Relaxed structures: TiIrCo2Si4

Hydrostatic pressure was applied to TiIrCo2Si4. The atoms and the lattice relaxed at each pressure.

TiIrCo2Si4 (Pm), at 4 GPa, relaxed in PBEsol (GPAW):
{"group": "Pm", "cell": {"a": 5.083, "b": 3.667, "c": 5.661, "beta": 113.17}, "sites": [["Co", "1a", 0.6099, 0, 0.3746], ["Co", "1a", 0.8348, 0, 0.8754], ["Ir", "1b", 0.368, 0.5, 0.6385], ["Si", "1a", 0.0661, 0, 0.3628], ["Si", "1a", 0.3617, 0, 0.9037], ["Si", "1b", 0.7077, 0.5, 0.1203], ["Si", "1b", 0.8556, 0.5, 0.616], ["Ti", "1b", 0.1962, 0.5, 0.1086]]}

TiIrCo2Si4 (Pm), at 8 GPa, relaxed in PBEsol (GPAW):
{"group": "Pm", "cell": {"a": 5.046, "b": 3.648, "c": 5.632, "beta": 113.21}, "sites": [["Co", "1a", 0.608, 0, 0.3748], ["Co", "1a", 0.8345, 0, 0.8744], ["Ir", "1b", 0.3702, 0.5, 0.6392], ["Si", "1a", 0.0657, 0, 0.3621], ["Si", "1a", 0.3594, 0, 0.9035], ["Si", "1b", 0.7078, 0.5, 0.1208], ["Si", "1b", 0.858, 0.5, 0.6158], ["Ti", "1b", 0.1964, 0.5, 0.1093]]}

TiIrCo2Si4 (Pm), at 12 GPa, relaxed in PBEsol (GPAW):
{"group": "Pm", "cell": {"a": 5.014, "b": 3.631, "c": 5.603, "beta": 113.23}, "sites": [["Co", "1a", 0.6065, 0, 0.375], ["Co", "1a", 0.8341, 0, 0.874], ["Ir", "1b", 0.372, 0.5, 0.6394], ["Si", "1a", 0.0652, 0, 0.3616], ["Si", "1a", 0.3577, 0, 0.9033], ["Si", "1b", 0.7079, 0.5, 0.1211], ["Si", "1b", 0.8599, 0.5, 0.6157], ["Ti", "1b", 0.1966, 0.5, 0.1098]]}

TiIrCo2Si4 (Pm), at 16 GPa, relaxed in PBEsol (GPAW):
{"group": "Pm", "cell": {"a": 4.985, "b": 3.615, "c": 5.575, "beta": 113.25}, "sites": [["Co", "1a", 0.6051, 0, 0.3752], ["Co", "1a", 0.8338, 0, 0.8737], ["Ir", "1b", 0.3736, 0.5, 0.6396], ["Si", "1a", 0.0648, 0, 0.3611], ["Si", "1a", 0.3562, 0, 0.9032], ["Si", "1b", 0.7079, 0.5, 0.1215], ["Si", "1b", 0.8617, 0.5, 0.6156], ["Ti", "1b", 0.1968, 0.5, 0.1102]]}
